Crystal record: TmVO4 (I41/amd)

The starting structure is Materials Project mp-19068.

VASP relaxed the atoms and the lattice in PBE+U, with PBE PAW potentials (O, V_pv, Tm_3), a 520 eV cutoff, Gaussian smearing of 0.05 eV, U = 3.25 eV on V d and 5×5×5 k-points along the computed cell's own vectors. r2SCAN was run once at that geometry, with no U, from the same starting spins. The spins are collinear and spin–orbit coupling is left out, so no moment has an orbital part. An atom's moment is the part within a sphere round it, so the atoms' moments needn't add up to the cell's.

Computing times, on virtual CPUs of a shared Intel Xeon server
Method | k-points | Work | Runs | Total CPU time
PBE+U (VASP) | 5×5×5 | 1 cell of 12 atoms, relaxed | 4 | 1.8 h
r2SCAN (VASP) | 5×5×5 | 1 cell of 12 atoms, fixed geometry | 1 | 20 min
A total includes any relaxation, mostly from another method's geometry, and further runs for band edges, spin states, other properties or references, whose cells and meshes can differ.

The 4f electrons of Tm are frozen in the core, as in Tm³⁺, so no computed moment includes theirs. By Hund's rules the free ion has 7 μB, from spin and orbit together, and a crystal's field can lower that. The PBE+U formation energy is against the pure elements, each relaxed by the same method but with no U on V. It includes the fitted corrections of Wang et al. (2021) that the Materials Project uses: −0.687 eV for each O and −1.700 eV for each V. In a test on known compounds, such values lay typically 0.05 eV per atom from measured enthalpies, and over 0.18 in one case of ten. It doesn't show whether the crystal is stable against other compounds.

The crystal is tetragonal, I41/amd (No. 141, origin choice 1), with a = 7.120 Å, c = 6.303 Å. These and the sites are of the conventional cell, and the computed one has 12 atoms.

Element | Site | Position | Spin moment in PBE+U, without the 4f electrons of Tm (μB) | Spin moment in r2SCAN, without the 4f electrons of Tm (μB)
O | 16h | 0.1867, 0, 0.1778 | 0.00 | 0.00
V | 4a | 0, 0, 0 | 0.00 | 0.00
Tm | 4b | 0, 0, 1/2 | 0.00 | 0.00

Net spin moment of the 12-atom cell, without the 4f electrons of Tm: PBE+U gives 0.00 μB, r2SCAN gives 0.00 μB
Formation energy: PBE+U gives −3.220 eV/atom
Volume: PBE+U gives 13.32 Å³ per atom

In PBE+U the state given has no atom with a moment of 0.1 μB or more, and a gap at the computed k-points. Its spins started with sizes of 3 μB on V. The crystal was first relaxed from a start with parallel spins, and two other patterns of signs were then tried at that geometry. Both ended with much the same moments as the first. An order that wasn't tried may lie lower. The relaxation kept the symmetry of the atoms and their starting spins. Any distortions of under 0.02 Å were then averaged out.

The measured lattice constant a is 7 Å (Milligan and Vernon, 1952; one of 2 reports), while PBE+U gives 7.120 Å. The measured lattice constant c is 6.2 Å (Milligan and Vernon, 1952; one of 2 reports), while PBE+U gives 6.303 Å.